Ir2CoAl4 (P4/mmm)

Ir2CoAl4 was built from Rh2CoAl4 (P4/mmm) by replacing Rh by Cu, then replacing Cu by Ir.

Method
Structure relaxed by r2SCAN in our DFT code. Also run on that structure: PBEsol+SOC (VASP). Relaxed separately: PBEsol (our DFT code).

Computing times, on virtual CPUs of a shared AMD EPYC server
Method | k-points | One run
r2SCAN (our DFT code) | 10×10×7 | 97 s on 1 CPU
PBEsol (our DFT code) | 10×10×7 | 58 s on 1 CPU
PBEsol+SOC (VASP) | 10×10×7 | not given
MS1 (VASP) | 10×10×7 | not given
r2SCAN+rVV10 (our DFT code) | 10×10×7 | 51 s on 1 CPU
PBEsol+DMFT (w2dynamics) | 10×10×8 | not given
One run is the wall time to compute the 7-atom cell from scratch, at fixed geometry with those k-points, plus any analysis of its bands, orbitals and charges, which differs between methods. DMFT's k-points and times are for primitive cells, which can have fewer atoms, and one run covers its bands and all the iterations of its loop.

r2SCAN tends to overstate a metal's moments. Bulk Ir2CoAl4 was computed with parallel spins. At its relaxed geometry under PBEsol, one antiparallel start ends within 15 meV per magnetic atom, so the true order is left open. That test may not hold for r2SCAN, which finds much larger moments.

Structure
The crystal is tetragonal (P4/mmm). Its primitive cell in JSON:
{"lattice_angstrom": [[4.1684, 0.0, 0.0], [0.0, 4.1684, 0.0], [0.0, 0.0, 5.7834]], "species": ["Al", "Al", "Al", "Al", "Co", "Ir", "Ir"], "fractional": [[0.0, 0.5, 0.2522], [0.0, 0.5, 0.7478], [0.5, 0.0, 0.2522], [0.5, 0.0, 0.7478], [0.0, 0.0, 0.0], [0.0, 0.0, 0.5], [0.5, 0.5, 0.0]]}

Properties
Formation energy (eV/atom): r2SCAN gives −0.818, PBEsol gives −0.736
Spin moment per atom (μB): r2SCAN gives 0.09, PBEsol gives 0.06, PBEsol+SOC gives 0.07
Volume per atom (Å³): r2SCAN gives 14.36, PBEsol gives 14.22
Bulk modulus (GPa): r2SCAN gives 177, PBEsol gives 179

It has no band gap in r2SCAN. Dynamical mean-field theory (PBEsol+DMFT in w2dynamics; U = 7.3 eV and J = 0.88 eV on Co d) describes the paramagnet at 600 K. Such results depend on U and J. The paramagnet is a Fermi liquid. It has a mass enhancement of 1.3 and no large unscreened d moment.

Stability
At 0 K, PBEsol finds no imaginary vibration at the zone centre.